Relaxed structures: Li3SbS4

In Li3SbS4, one Sb atom in 8 was replaced by P, Sn or W. All runs used one cell of 64 atoms, in which the atoms and the lattice relaxed.

Li3SbS4 (I-42m), relaxed in r2SCAN:
{"group": "I-42m", "cell": {"a": 5.654, "c": 10.91}, "sites": [["Li", "2a", 0, 0, 0], ["Li", "4d", 0, 0.5, 0.25], ["S", "8i", 0.2389, 0.2389, 0.3746], ["Sb", "2b", 0, 0, 0.5]]}

Li3SbS4 (I-42m), relaxed in r2SCAN+rVV10:
{"group": "I-42m", "cell": {"a": 5.619, "c": 10.848}, "sites": [["Li", "2a", 0, 0, 0], ["Li", "4d", 0, 0.5, 0.25], ["S", "8i", 0.2403, 0.2403, 0.374], ["Sb", "2b", 0, 0, 0.5]]}

Li3SbS4 (I-42m), relaxed in HISS:
{"group": "I-42m", "cell": {"a": 5.622, "c": 10.889}, "sites": [["Li", "2a", 0, 0, 0], ["Li", "4d", 0, 0.5, 0.25], ["S", "8i", 0.2375, 0.2375, 0.3757], ["Sb", "2b", 0, 0, 0.5]]}

P substituting for Sb in Li3SbS4 (I-42m), 1 in 8, relaxed in r2SCAN:
{"group": "I-42m", "cell": {"a": 11.283, "c": 21.635}, "sites": [["Li", "4d", 0, 0.5, 0.25], ["Li", "4e", 0, 0, 0.2478], ["Li", "8i", 0.2458, 0.2458, 0.4997], ["Li", "16j", 0.001, 0.2511, 0.125], ["Li", "16j", 0.0015, 0.2433, 0.3778], ["P", "2b", 0, 0, 0.5], ["S", "8i", 0.1051, 0.1051, 0.5552], ["S", "8i", 0.1204, 0.1204, 0.0626], ["S", "8i", 0.1297, 0.1297, 0.3112], ["S", "8i", 0.1311, 0.1311, 0.8139], ["S", "16j", 0.1196, 0.3801, 0.4371], ["S", "16j", 0.1277, 0.3663, 0.6856], ["Sb", "2a", 0, 0, 0], ["Sb", "4c", 0, 0.5, 0], ["Sb", "8i", 0.2493, 0.2493, 0.7493]]}

P substituting for Sb in Li3SbS4 (I-42m), 1 in 8, relaxed in PBEsol:
{"group": "I-42m", "cell": {"a": 11.232, "c": 21.382}, "sites": [["Li", "4d", 0, 0.5, 0.25], ["Li", "4e", 0, 0, 0.247], ["Li", "8i", 0.2459, 0.2459, 0.4999], ["Li", "16j", 0.0014, 0.2515, 0.1251], ["Li", "16j", 0.0014, 0.2429, 0.3778], ["P", "2b", 0, 0, 0.5], ["S", "8i", 0.1058, 0.1058, 0.5557], ["S", "8i", 0.1214, 0.1214, 0.0634], ["S", "8i", 0.1285, 0.1285, 0.3115], ["S", "8i", 0.1306, 0.1306, 0.8151], ["S", "16j", 0.1205, 0.3792, 0.4362], ["S", "16j", 0.1264, 0.3668, 0.6848], ["Sb", "2a", 0, 0, 0], ["Sb", "4c", 0, 0.5, 0], ["Sb", "8i", 0.2493, 0.2493, 0.7492]]}

P substituting for Sb in Li3SbS4 (I-42m), 1 in 8, relaxed in r2SCAN+rVV10:
{"group": "I-42m", "cell": {"a": 11.215, "c": 21.509}, "sites": [["Li", "4d", 0, 0.5, 0.25], ["Li", "4e", 0, 0, 0.2476], ["Li", "8i", 0.2458, 0.2458, 0.5], ["Li", "16j", 0.0011, 0.2513, 0.125], ["Li", "16j", 0.0014, 0.2431, 0.3778], ["P", "2b", 0, 0, 0.5], ["S", "8i", 0.1057, 0.1057, 0.5554], ["S", "8i", 0.1211, 0.1211, 0.0629], ["S", "8i", 0.129, 0.129, 0.3113], ["S", "8i", 0.1306, 0.1306, 0.8143], ["S", "16j", 0.1203, 0.3794, 0.4368], ["S", "16j", 0.1269, 0.3668, 0.6853], ["Sb", "2a", 0, 0, 0], ["Sb", "4c", 0, 0.5, 0], ["Sb", "8i", 0.2493, 0.2493, 0.7493]]}

P substituting for Sb in Li3SbS4 (I-42m), 1 in 8, relaxed in HSE06:
{"group": "I-42m", "cell": {"a": 11.268, "c": 21.676}, "sites": [["Li", "4d", 0, 0.5, 0.25], ["Li", "4e", 0, 0, 0.2479], ["Li", "8i", 0.2458, 0.2458, 0.4995], ["Li", "16j", 0.0011, 0.251, 0.125], ["Li", "16j", 0.0016, 0.2434, 0.3777], ["P", "2b", 0, 0, 0.5], ["S", "8i", 0.105, 0.105, 0.555], ["S", "8i", 0.1202, 0.1202, 0.0623], ["S", "8i", 0.1301, 0.1301, 0.311], ["S", "8i", 0.1312, 0.1312, 0.8136], ["S", "16j", 0.1193, 0.3804, 0.4373], ["S", "16j", 0.128, 0.3661, 0.6859], ["Sb", "2a", 0, 0, 0], ["Sb", "4c", 0, 0.5, 0], ["Sb", "8i", 0.2492, 0.2492, 0.7493]]}

P substituting for Sb in Li3SbS4 (I-42m), 1 in 8, relaxed in HISS:
{"group": "I-42m", "cell": {"a": 11.218, "c": 21.597}, "sites": [["Li", "4d", 0, 0.5, 0.25], ["Li", "4e", 0, 0, 0.2479], ["Li", "8i", 0.2458, 0.2458, 0.4995], ["Li", "16j", 0.001, 0.251, 0.125], ["Li", "16j", 0.0017, 0.2434, 0.3777], ["P", "2b", 0, 0, 0.5], ["S", "8i", 0.1048, 0.1048, 0.5548], ["S", "8i", 0.1198, 0.1198, 0.062], ["S", "8i", 0.1305, 0.1305, 0.3106], ["S", "8i", 0.1316, 0.1316, 0.8133], ["S", "16j", 0.1189, 0.3808, 0.4376], ["S", "16j", 0.1284, 0.3657, 0.6862], ["Sb", "2a", 0, 0, 0], ["Sb", "4c", 0, 0.5, 0], ["Sb", "8i", 0.2492, 0.2492, 0.7493]]}

Sn substituting for Sb in Li3SbS4 (I-42m), 1 in 8, relaxed in r2SCAN:
{"group": "I-42m", "cell": {"a": 11.286, "c": 21.891}, "sites": [["Li", "4d", 0, 0.5, 0.25], ["Li", "4e", 0, 0, 0.2515], ["Li", "8i", 0.2479, 0.2479, 0.5008], ["Li", "16j", 0, 0.2497, 0.8751], ["Li", "16j", 0.0032, 0.2495, 0.6244], ["S", "8i", 0.1198, 0.1198, 0.0624], ["S", "8i", 0.1225, 0.1225, 0.5636], ["S", "8i", 0.1299, 0.1299, 0.8123], ["S", "8i", 0.1306, 0.1306, 0.3138], ["S", "16j", 0.1192, 0.3803, 0.4372], ["S", "16j", 0.1293, 0.3689, 0.1881], ["Sb", "2a", 0, 0, 0], ["Sb", "4c", 0, 0.5, 0], ["Sb", "8i", 0.2496, 0.2496, 0.2505], ["Sn", "2b", 0, 0, 0.5]]}

Sn substituting for Sb in Li3SbS4 (I-42m), 1 in 8, relaxed in PBEsol:
{"group": "I-42m", "cell": {"a": 11.226, "c": 21.653}, "sites": [["Li", "4d", 0, 0.5, 0.25], ["Li", "4e", 0, 0, 0.2521], ["Li", "8i", 0.2478, 0.2478, 0.5007], ["Li", "16j", 0.0001, 0.2494, 0.8751], ["Li", "16j", 0.0034, 0.25, 0.6244], ["S", "8i", 0.1209, 0.1209, 0.063], ["S", "8i", 0.1231, 0.1231, 0.5643], ["S", "8i", 0.1286, 0.1286, 0.8128], ["S", "8i", 0.1299, 0.1299, 0.3149], ["S", "16j", 0.1202, 0.3793, 0.4364], ["S", "16j", 0.1281, 0.3697, 0.1875], ["Sb", "2a", 0, 0, 0], ["Sb", "4c", 0, 0.5, 0], ["Sb", "8i", 0.2496, 0.2496, 0.2506], ["Sn", "2b", 0, 0, 0.5]]}

Sn substituting for Sb in Li3SbS4 (I-42m), 1 in 8, relaxed in r2SCAN+rVV10:
{"group": "I-42m", "cell": {"a": 11.22, "c": 21.753}, "sites": [["Li", "4d", 0, 0.5, 0.25], ["Li", "4e", 0, 0, 0.2516], ["Li", "8i", 0.2483, 0.2483, 0.5006], ["Li", "16j", 0.0001, 0.2496, 0.1249], ["Li", "16j", 0.0031, 0.2498, 0.6245], ["S", "8i", 0.1205, 0.1205, 0.0626], ["S", "8i", 0.1232, 0.1232, 0.5638], ["S", "8i", 0.1291, 0.1291, 0.8126], ["S", "8i", 0.13, 0.13, 0.3141], ["S", "16j", 0.1199, 0.3797, 0.4369], ["S", "16j", 0.1286, 0.3696, 0.1879], ["Sb", "2a", 0, 0, 0], ["Sb", "4c", 0, 0.5, 0], ["Sb", "8i", 0.2496, 0.2496, 0.2506], ["Sn", "2b", 0, 0, 0.5]]}

Sn substituting for Sb in Li3SbS4 (I-42m), 1 in 8, relaxed in HSE06:
{"group": "I-42m", "cell": {"a": 11.31, "c": 21.777}, "sites": [["Li", "4d", 0, 0.5, 0.25], ["Li", "4e", 0, 0, 0.2512], ["Li", "8i", 0.2485, 0.2485, 0.5011], ["Li", "16j", 0.0001, 0.2497, 0.1249], ["Li", "16j", 0.0027, 0.2496, 0.624], ["S", "8i", 0.1192, 0.1192, 0.0624], ["S", "8i", 0.1223, 0.1223, 0.5634], ["S", "8i", 0.1305, 0.1305, 0.8123], ["S", "8i", 0.1308, 0.1308, 0.3135], ["S", "16j", 0.119, 0.3809, 0.4374], ["S", "16j", 0.1299, 0.3686, 0.1882], ["Sb", "2a", 0, 0, 0], ["Sb", "4c", 0, 0.5, 0], ["Sb", "8i", 0.2496, 0.2496, 0.2505], ["Sn", "2b", 0, 0, 0.5]]}

W substituting for Sb in Li3SbS4 (I-42m), 1 in 8, spin-polarized, relaxed in r2SCAN:
{"group": "I-42m", "cell": {"a": 11.294, "c": 21.822}, "sites": [["Li", "4d", 0, 0.5, 0.25], ["Li", "4e", 0, 0, 0.2493], ["Li", "8i", 0.2491, 0.2491, 0.9992], ["Li", "16j", 0.0002, 0.2505, 0.8751], ["Li", "16j", 0.0023, 0.2483, 0.6251], ["S", "8i", 0.1159, 0.1159, 0.5577], ["S", "8i", 0.1198, 0.1198, 0.0626], ["S", "8i", 0.1293, 0.1293, 0.313], ["S", "8i", 0.131, 0.131, 0.8131], ["S", "16j", 0.1184, 0.3798, 0.437], ["S", "16j", 0.1304, 0.3695, 0.1874], ["Sb", "2a", 0, 0, 0], ["Sb", "4c", 0, 0.5, 0], ["Sb", "8i", 0.2494, 0.2494, 0.2503], ["W", "2b", 0, 0, 0.5]]}

W substituting for Sb in Li3SbS4 (I-42m), 1 in 8, spin-polarized, relaxed in PBEsol:
{"group": "I-42m", "cell": {"a": 11.226, "c": 21.673}, "sites": [["Li", "4d", 0, 0.5, 0.25], ["Li", "4e", 0, 0, 0.2491], ["Li", "8i", 0.248, 0.248, 0.9996], ["Li", "16j", 0.001, 0.2504, 0.875], ["Li", "16j", 0.0011, 0.2498, 0.6261], ["S", "8i", 0.1143, 0.1143, 0.5587], ["S", "8i", 0.1206, 0.1206, 0.0635], ["S", "8i", 0.1275, 0.1275, 0.3136], ["S", "8i", 0.1298, 0.1298, 0.8136], ["S", "16j", 0.1196, 0.3779, 0.4369], ["S", "16j", 0.1286, 0.3705, 0.1865], ["Sb", "2a", 0, 0, 0], ["Sb", "4c", 0, 0.5, 0], ["Sb", "8i", 0.2491, 0.2491, 0.2502], ["W", "2b", 0, 0, 0.5]]}

W substituting for Sb in Li3SbS4 (I-42m), 1 in 8, spin-polarized, relaxed in r2SCAN+rVV10:
{"group": "I-42m", "cell": {"a": 11.226, "c": 21.694}, "sites": [["Li", "4d", 0, 0.5, 0.25], ["Li", "4e", 0, 0, 0.2492], ["Li", "8i", 0.249, 0.249, 0.999], ["Li", "16j", 0.0001, 0.2505, 0.8751], ["Li", "16j", 0.0025, 0.2481, 0.625], ["S", "8i", 0.1167, 0.1167, 0.5579], ["S", "8i", 0.1204, 0.1204, 0.0629], ["S", "8i", 0.1286, 0.1286, 0.3133], ["S", "8i", 0.1303, 0.1303, 0.8134], ["S", "16j", 0.1189, 0.3791, 0.4367], ["S", "16j", 0.1298, 0.3701, 0.1872], ["Sb", "2a", 0, 0, 0], ["Sb", "4c", 0, 0.5, 0], ["Sb", "8i", 0.2493, 0.2493, 0.2504], ["W", "2b", 0, 0, 0.5]]}

W substituting for Sb in Li3SbS4 (I-42m), 1 in 8, spin-polarized, relaxed in HSE06:
{"group": "I-42m", "cell": {"a": 11.29, "c": 21.829}, "sites": [["Li", "4d", 0, 0.5, 0.25], ["Li", "4e", 0, 0, 0.2494], ["Li", "8i", 0.2491, 0.2491, 0.9991], ["Li", "16j", 0.0002, 0.2505, 0.8751], ["Li", "16j", 0.0022, 0.2483, 0.6249], ["S", "8i", 0.1161, 0.1161, 0.5573], ["S", "8i", 0.1192, 0.1192, 0.0624], ["S", "8i", 0.1298, 0.1298, 0.3127], ["S", "8i", 0.1313, 0.1313, 0.8128], ["S", "16j", 0.1181, 0.3803, 0.4372], ["S", "16j", 0.1308, 0.3691, 0.1877], ["Sb", "2a", 0, 0, 0], ["Sb", "4c", 0, 0.5, 0], ["Sb", "8i", 0.2494, 0.2494, 0.2503], ["W", "2b", 0, 0, 0.5]]}

W substituting for Sb in Li3SbS4 (I-42m), 1 in 8, spin-polarized, relaxed in HISS:
{"group": "I-42m", "cell": {"a": 11.245, "c": 21.74}, "sites": [["Li", "4d", 0, 0.5, 0.25], ["Li", "4e", 0, 0, 0.2493], ["Li", "8i", 0.249, 0.249, 0.999], ["Li", "16j", 0.0001, 0.2505, 0.875], ["Li", "16j", 0.002, 0.2484, 0.6249], ["S", "8i", 0.1164, 0.1164, 0.5573], ["S", "8i", 0.1187, 0.1187, 0.0621], ["S", "8i", 0.1303, 0.1303, 0.3123], ["S", "8i", 0.1317, 0.1317, 0.8126], ["S", "16j", 0.1178, 0.3809, 0.4375], ["S", "16j", 0.1313, 0.3687, 0.1879], ["Sb", "2a", 0, 0, 0], ["Sb", "4c", 0, 0.5, 0], ["Sb", "8i", 0.2495, 0.2495, 0.2503], ["W", "2b", 0, 0, 0.5]]}
